Relaxed structures: Cs5AuO2Te

In Cs5AuO2Te, every Te atom was replaced by S or Se. Each began in the structure of Cs5AuO2Te, and the atoms and the lattice relaxed within its symmetry.

Cs5AuO2Te (P4/mmm), relaxed in LDA (GPAW):
{"group": "P4/mmm", "cell": {"a": 5.802, "c": 9.55}, "sites": [["Au", "1b", 0, 0, 0.5], ["Cs", "1a", 0, 0, 0], ["Cs", "4i", 0, 0.5, 0.2661], ["O", "2g", 0, 0, 0.2909], ["Te", "1c", 0.5, 0.5, 0]]}

Cs5AuO2Te (P4/mmm), relaxed in LAK (VASP):
{"group": "P4/mmm", "cell": {"a": 6.051, "c": 9.912}, "sites": [["Au", "1b", 0, 0, 0.5], ["Cs", "1a", 0, 0, 0], ["Cs", "4i", 0, 0.5, 0.267], ["O", "2g", 0, 0, 0.2951], ["Te", "1c", 0.5, 0.5, 0]]}

Cs5AuO2S (P4/mmm), unstable to distortion according to a learned potential, relaxed in PBEsol (VASP):
{"group": "P4/mmm", "cell": {"a": 5.791, "c": 9.547}, "sites": [["Au", "1b", 0, 0, 0.5], ["Cs", "1a", 0, 0, 0], ["Cs", "4i", 0, 0.5, 0.2511], ["O", "2g", 0, 0, 0.2913], ["S", "1c", 0.5, 0.5, 0]]}

Cs5AuO2S (P4/mmm), unstable to distortion according to a learned potential, relaxed in r2SCAN (VASP):
{"group": "P4/mmm", "cell": {"a": 5.864, "c": 9.685}, "sites": [["Au", "1b", 0, 0, 0.5], ["Cs", "1a", 0, 0, 0], ["Cs", "4i", 0, 0.5, 0.2532], ["O", "2g", 0, 0, 0.2929], ["S", "1c", 0.5, 0.5, 0]]}

Cs5AuO2Se (P4/mmm), relaxed in PBEsol (VASP):
{"group": "P4/mmm", "cell": {"a": 5.838, "c": 9.586}, "sites": [["Au", "1b", 0, 0, 0.5], ["Cs", "1a", 0, 0, 0], ["Cs", "4i", 0, 0.5, 0.2569], ["O", "2g", 0, 0, 0.292], ["Se", "1c", 0.5, 0.5, 0]]}

Cs5AuO2Se (P4/mmm), relaxed in LDA (GPAW):
{"group": "P4/mmm", "cell": {"a": 5.718, "c": 9.484}, "sites": [["Au", "1b", 0, 0, 0.5], ["Cs", "1a", 0, 0, 0], ["Cs", "4i", 0, 0.5, 0.2548], ["O", "2g", 0, 0, 0.2898], ["Se", "1c", 0.5, 0.5, 0]]}

Cs5AuO2Se (P4/mmm), relaxed in LAK (VASP):
{"group": "P4/mmm", "cell": {"a": 5.951, "c": 9.824}, "sites": [["Au", "1b", 0, 0, 0.5], ["Cs", "1a", 0, 0, 0], ["Cs", "4i", 0, 0.5, 0.256], ["O", "2g", 0, 0, 0.2936], ["Se", "1c", 0.5, 0.5, 0]]}

Cs5AuO2Se (P4/mmm), held on the lattice of Cs5AuO2Te, relaxed in HSE06 (VASP):
{"group": "P4/mmm", "cell": {"a": 6.002, "c": 9.847}, "sites": [["Au", "1b", 0, 0, 0.5], ["Cs", "1a", 0, 0, 0], ["Cs", "4i", 0, 0.5, 0.2575], ["O", "2g", 0, 0, 0.2959], ["Se", "1c", 0.5, 0.5, 0]]}

Cs5AuO2Se (P4/mmm), held on the lattice of Cs5AuO2Te, relaxed in PBEsol (VASP):
{"group": "P4/mmm", "cell": {"a": 5.92, "c": 9.671}, "sites": [["Au", "1b", 0, 0, 0.5], ["Cs", "1a", 0, 0, 0], ["Cs", "4i", 0, 0.5, 0.2571], ["O", "2g", 0, 0, 0.2931], ["Se", "1c", 0.5, 0.5, 0]]}

Cs5AuO2Se (P4/mmm), held on the lattice of Cs5AuO2Te, relaxed in r2SCAN (VASP):
{"group": "P4/mmm", "cell": {"a": 6.0, "c": 9.821}, "sites": [["Au", "1b", 0, 0, 0.5], ["Cs", "1a", 0, 0, 0], ["Cs", "4i", 0, 0.5, 0.2588], ["O", "2g", 0, 0, 0.2949], ["Se", "1c", 0.5, 0.5, 0]]}
